Trigonal Ba2In3GaO8 from first principles

Ba2In3GaO8 was built from BaIn2O4 (Fd-3m) by replacing 25% of the In by Ga in an ordered pattern.

Method
The geometry is from r2SCAN (VASP, 520 eV cutoff) under symmetry constraints. Single-point runs followed with the hybrid HSE06 (VASP). Values from PBEsol (VASP) and the machine-learned potential MACE-MPA-0 follow a separate relaxation.

Computing times, on virtual CPUs of a shared Intel Xeon server
Method | k-points | One run
r2SCAN (VASP) | 5×5×5 | 4.2 min on 4 CPUs
PBEsol (VASP) | 5×5×5 | 6.1 min on 1 CPU
r2SCAN+D4 (VASP) | 5×5×5 | 6.9 min on 2 CPUs
HSE06 (VASP) | 3×3×3 | 5.9 min on 16 CPUs
MACE-MPA-0 | n/a | under 1 s on 1 CPU
One run is the wall time to compute the 14-atom cell from scratch, at fixed geometry with those k-points, plus any analysis of its bands, orbitals and charges, which differs between methods.

Structure
Trigonal, R-3m (No. 166, hexagonal axes), with a = 6.837 Å, c = 15.944 Å
O 6c (0, 0, 0.2297), 18h (0.1324, 0.2649, 0.0843)
Ga 3a (0, 0, 0)
In 9d (0, 1/2, 1/2)
Ba 6c (0, 0, 0.3799)

Ba has 4 O at 2.39 to 2.45 Å; In has 6 O at 2.21 to 2.23 Å; Ga has 6 O at 2.07 Å.

Properties
Band gap (eV): r2SCAN gives 1.96, HSE06 gives 2.91, PBEsol gives 1.44
Formation energy (eV/atom): r2SCAN gives −2.136, PBEsol gives −1.978, MACE-MPA-0 gives −2.005
Volume per atom (Å³): r2SCAN gives 15.37, PBEsol gives 15.25, MACE-MPA-0 gives 16.17
Bulk modulus (GPa): r2SCAN gives 124, PBEsol gives 120, MACE-MPA-0 gives 99
Harmonic-mean electron mass (m_e): r2SCAN gives 0.306, PBEsol gives 0.290
Shear modulus (GPa): r2SCAN gives 26, PBEsol gives 25, MACE-MPA-0 gives 26
Debye temperature from elasticity (K): r2SCAN gives 273, PBEsol gives 269, MACE-MPA-0 gives 276

In r2SCAN the gap is indirect; the valence edge is mainly O p; the conduction edge is mainly In s and O s.

Stability
At 0 K, MACE-MPA-0 finds no imaginary vibration at the zone centre.